Relaxed structures: SrCaSi4

In SrCaSi4, one Ca atom in 5 was replaced by Na, Mg or Zr. All runs used one cell of 30 atoms, in which the atoms and the lattice relaxed.

SrCaSi4 (I-4m2), relaxed in HSE06:
{"group": "I-4m2", "cell": {"a": 4.353, "c": 13.631}, "sites": [["Ca", "2d", 0, 0.5, 0.75], ["Si", "4e", 0, 0, 0.4143], ["Si", "4f", 0, 0.5, 0.1663], ["Sr", "2a", 0, 0, 0]]}

Na substituting for Ca in SrCaSi4 (I-4m2), 1 in 5, relaxed in r2SCAN:
{"group": "I-4", "cell": {"a": 9.74, "c": 13.671}, "sites": [["Ca", "8g", 0.1006, 0.2007, 0.2499], ["Na", "2d", 0, 0.5, 0.75], ["Si", "4e", 0, 0, 0.0857], ["Si", "4f", 0, 0.5, 0.1663], ["Si", "8g", 0.0983, 0.1995, 0.667], ["Si", "8g", 0.1005, 0.7001, 0.5854], ["Si", "8g", 0.1006, 0.7016, 0.4142], ["Si", "8g", 0.1024, 0.1983, 0.8338], ["Sr", "2b", 0, 0, 0.5], ["Sr", "8g", 0.0991, 0.6988, 0.999]]}

Na substituting for Ca in SrCaSi4 (I-4m2), 1 in 5, relaxed in PBEsol:
{"group": "I-4", "cell": {"a": 9.627, "c": 13.614}, "sites": [["Ca", "8g", 0.1006, 0.2007, 0.2499], ["Na", "2d", 0, 0.5, 0.75], ["Si", "4e", 0, 0, 0.0859], ["Si", "4f", 0, 0.5, 0.1659], ["Si", "8g", 0.0985, 0.1992, 0.6666], ["Si", "8g", 0.1003, 0.6999, 0.5854], ["Si", "8g", 0.1004, 0.7015, 0.4139], ["Si", "8g", 0.1026, 0.1982, 0.8342], ["Sr", "2b", 0, 0, 0.5], ["Sr", "8g", 0.0991, 0.699, 0.999]]}

Na substituting for Ca in SrCaSi4 (I-4m2), 1 in 5, relaxed in HSE06:
{"group": "I-4", "cell": {"a": 9.724, "c": 13.647}, "sites": [["Ca", "8g", 0.1006, 0.2007, 0.2499], ["Na", "2d", 0, 0.5, 0.75], ["Si", "4e", 0, 0, 0.0857], ["Si", "4f", 0, 0.5, 0.1661], ["Si", "8g", 0.0979, 0.1997, 0.6668], ["Si", "8g", 0.1004, 0.6996, 0.5853], ["Si", "8g", 0.1008, 0.7018, 0.4141], ["Si", "8g", 0.1023, 0.1984, 0.834], ["Sr", "2b", 0, 0, 0.5], ["Sr", "8g", 0.0991, 0.6988, 0.9991]]}

Mg substituting for Ca in SrCaSi4 (I-4m2), 1 in 5, relaxed in r2SCAN:
{"group": "I-4", "cell": {"a": 9.726, "c": 13.603}, "sites": [["Ca", "8g", 0.1013, 0.2003, 0.25], ["Mg", "2d", 0, 0.5, 0.75], ["Si", "4e", 0, 0, 0.0863], ["Si", "4f", 0, 0.5, 0.1662], ["Si", "8g", 0.0971, 0.6952, 0.5879], ["Si", "8g", 0.0978, 0.2014, 0.8333], ["Si", "8g", 0.0987, 0.6996, 0.4152], ["Si", "8g", 0.1009, 0.2009, 0.6663], ["Sr", "2b", 0, 0, 0.5], ["Sr", "8g", 0.1011, 0.7011, 0.0001]]}

Mg substituting for Ca in SrCaSi4 (I-4m2), 1 in 5, relaxed in PBEsol:
{"group": "I-4", "cell": {"a": 9.614, "c": 13.55}, "sites": [["Ca", "8g", 0.1012, 0.2005, 0.25], ["Mg", "2d", 0, 0.5, 0.75], ["Si", "4e", 0, 0, 0.0864], ["Si", "4f", 0, 0.5, 0.1659], ["Si", "8g", 0.0974, 0.6955, 0.5877], ["Si", "8g", 0.0976, 0.2011, 0.8337], ["Si", "8g", 0.0989, 0.6998, 0.415], ["Si", "8g", 0.1011, 0.2009, 0.666], ["Sr", "2b", 0, 0, 0.5], ["Sr", "8g", 0.101, 0.7009, 0.0001]]}

Mg substituting for Ca in SrCaSi4 (I-4m2), 1 in 5, relaxed in HSE06:
{"group": "I-4", "cell": {"a": 9.713, "c": 13.577}, "sites": [["Ca", "8g", 0.1014, 0.2002, 0.25], ["Mg", "2d", 0, 0.5, 0.75], ["Si", "4e", 0, 0, 0.0862], ["Si", "4f", 0, 0.5, 0.1661], ["Si", "8g", 0.097, 0.6951, 0.5878], ["Si", "8g", 0.0974, 0.2017, 0.8335], ["Si", "8g", 0.0986, 0.6996, 0.4153], ["Si", "8g", 0.1009, 0.2011, 0.6661], ["Sr", "2b", 0, 0, 0.5], ["Sr", "8g", 0.1012, 0.7012, 0.0002]]}

Zr substituting for Ca in SrCaSi4 (I-4m2), 1 in 5, relaxed in r2SCAN:
{"group": "I-4", "cell": {"a": 9.706, "c": 13.525}, "sites": [["Ca", "8g", 0.1012, 0.1992, 0.2508], ["Si", "4e", 0, 0, 0.0872], ["Si", "4f", 0, 0.5, 0.1665], ["Si", "8g", 0.093, 0.2073, 0.8317], ["Si", "8g", 0.094, 0.6909, 0.5912], ["Si", "8g", 0.0968, 0.697, 0.4163], ["Si", "8g", 0.1031, 0.2032, 0.6647], ["Sr", "2b", 0, 0, 0.5], ["Sr", "8g", 0.1034, 0.7045, 0.0031], ["Zr", "2d", 0, 0.5, 0.75]]}

Zr substituting for Ca in SrCaSi4 (I-4m2), 1 in 5, relaxed in PBEsol:
{"group": "I-4", "cell": {"a": 9.58, "c": 13.477}, "sites": [["Ca", "8g", 0.1013, 0.1991, 0.2511], ["Si", "4e", 0, 0, 0.0873], ["Si", "4f", 0, 0.5, 0.1662], ["Si", "8g", 0.0921, 0.2071, 0.832], ["Si", "8g", 0.094, 0.6905, 0.591], ["Si", "8g", 0.0974, 0.697, 0.4163], ["Si", "8g", 0.1036, 0.2034, 0.6644], ["Sr", "2b", 0, 0, 0.5], ["Sr", "8g", 0.1036, 0.7042, 0.0032], ["Zr", "2d", 0, 0.5, 0.75]]}

Zr substituting for Ca in SrCaSi4 (I-4m2), 1 in 5, relaxed in HSE06:
{"group": "I-4", "cell": {"a": 9.694, "c": 13.491}, "sites": [["Ca", "8g", 0.1012, 0.1993, 0.251], ["Si", "4e", 0, 0, 0.0873], ["Si", "4f", 0, 0.5, 0.1664], ["Si", "8g", 0.0923, 0.2081, 0.8317], ["Si", "8g", 0.0936, 0.6907, 0.5913], ["Si", "8g", 0.0965, 0.6969, 0.4165], ["Si", "8g", 0.1037, 0.2034, 0.6644], ["Sr", "2b", 0, 0, 0.5], ["Sr", "8g", 0.1035, 0.7048, 0.0034], ["Zr", "2d", 0, 0.5, 0.75]]}
